Crystal record: NiIn2 (I4/mmm)

NiIn2 was built from CuIn2 (Fmmm; itself made from In by substitution) by replacing Cu by Ni.

How was it computed?
The geometry is from PBE (VASP, 500 eV cutoff) under symmetry constraints. Values from the machine-learned potential SevenNet-0 and PBEsol (GPAW) follow a separate relaxation.

Computing times, on virtual CPUs of a shared server
Method | k-points | One run
PBE (VASP) | 11×11×11 | not given
PBEsol (GPAW) | 11×11×11 | 2.8 min on 4 CPUs
SevenNet-0 | n/a | under 1 s on 1 CPU
One run is the wall time to compute the 3-atom cell from scratch, at fixed geometry with those k-points, plus any analysis of its bands, orbitals and charges, which differs between methods.

A machine-learned potential finds that this structure, once disturbed, distorts and gains at least 118 meV per atom. The density of states is a broadened average over interpolated bands, and can be 20% or more from the value at the Fermi level itself. The properties listed below are for a state with no moment on Ni. The Fermi velocity is from interpolated bands, which at times puts it 10 to 20% too low.

What does the calculation predict?
Property | PBE | SevenNet-0 | PBEsol
Formation energy (eV/atom) | 0.029 | −0.085 | −0.005
Volume per atom (Å³) | 19.63 | 19.04 | 18.29
Density of states at E_F (states/eV per atom) | 0.56 | n/a | 0.58
Mean Fermi velocity (10⁵ m/s) | 7.2 | n/a | 7.1

It has no band gap in PBE.

What is known of its stability?
At 0 K, SevenNet-0 finds it unstable against strain. In PBE it is unstable against its elements.

Where are the atoms?
The crystal is tetragonal (I4/mmm). Its primitive cell in JSON:
{"lattice_angstrom": [[2.2247, 2.2247, 0.0], [-2.2247, 2.2247, 0.0], [2.2247, 0.0, 5.9481]], "species": ["Ni", "In", "In"], "fractional": [[0.0, 0.0, 0.0], [0.3627, 0.6373, 0.2745], [0.6373, 0.3627, 0.7255]]}